Relaxed structures: Ti6InSb

In Ti6InSb at 7.5 GPa, every In atom was replaced by Al, Si, Zn or Sn. Each began in the structure of Ti6InSb, and the atoms and the lattice relaxed at 7.5 GPa within its symmetry.

Ti6InSb (P-6m2), at 7.5 GPa, relaxed in LDA (SIESTA):
{"group": "P-6m2", "cell": {"a": 5.673, "c": 4.606}, "sites": [["In", "1a", 0, 0, 0], ["Sb", "1f", "2/3", "1/3", 0.5], ["Ti", "3j", 0.0041, 0.5021, 0], ["Ti", "3k", 0.1706, 0.3412, 0.5]]}

Ti6AlSb (P-6m2), at 7.5 GPa, relaxed in r2SCAN (VASP):
{"group": "P-6m2", "cell": {"a": 5.706, "c": 4.615}, "sites": [["Al", "1a", 0, 0, 0], ["Sb", "1f", "2/3", "1/3", 0.5], ["Ti", "3j", 0.0015, 0.5007, 0], ["Ti", "3k", 0.1651, 0.3302, 0.5]]}

Ti6AlSb (P-6m2), at 7.5 GPa, relaxed in PBE (GPAW):
{"group": "P-6m2", "cell": {"a": 5.712, "c": 4.621}, "sites": [["Al", "1a", 0, 0, 0], ["Sb", "1f", "2/3", "1/3", 0.5], ["Ti", "3j", 0.0022, 0.5011, 0], ["Ti", "3k", 0.1655, 0.331, 0.5]]}

Ti6SiSb (P-6m2), at 7.5 GPa, relaxed in r2SCAN (VASP):
{"group": "P-6m2", "cell": {"a": 5.658, "c": 4.558}, "sites": [["Sb", "1f", "2/3", "1/3", 0.5], ["Si", "1a", 0, 0, 0], ["Ti", "3j", 0.0038, 0.5019, 0], ["Ti", "3k", 0.1631, 0.3262, 0.5]]}

Ti6SiSb (P-6m2), at 7.5 GPa, relaxed in PBE (GPAW):
{"group": "P-6m2", "cell": {"a": 5.669, "c": 4.56}, "sites": [["Sb", "1f", "2/3", "1/3", 0.5], ["Si", "1a", 0, 0, 0], ["Ti", "3j", 0.0047, 0.5023, 0], ["Ti", "3k", 0.1631, 0.3262, 0.5]]}

Ti6ZnSb (P-6m2), at 7.5 GPa, relaxed in r2SCAN (VASP):
{"group": "P-6m2", "cell": {"a": 5.665, "c": 4.623}, "sites": [["Sb", "1f", "2/3", "1/3", 0.5], ["Ti", "3j", 0, 0.5, 0], ["Ti", "3k", 0.1652, 0.3303, 0.5], ["Zn", "1a", 0, 0, 0]]}

Ti6ZnSb (P-6m2), at 7.5 GPa, relaxed in PBE (GPAW):
{"group": "P-6m2", "cell": {"a": 5.67, "c": 4.634}, "sites": [["Sb", "1f", "2/3", "1/3", 0.5], ["Ti", "3j", 0.0009, 0.5004, 0], ["Ti", "3k", 0.1659, 0.3318, 0.5], ["Zn", "1a", 0, 0, 0]]}

Ti6SnSb (P-6m2), at 7.5 GPa, relaxed in LDA (SIESTA):
{"group": "P-6m2", "cell": {"a": 5.686, "c": 4.587}, "sites": [["Sb", "1f", "2/3", "1/3", 0.5], ["Sn", "1a", 0, 0, 0], ["Ti", "3j", 0.0063, 0.5032, 0], ["Ti", "3k", 0.171, 0.342, 0.5]]}
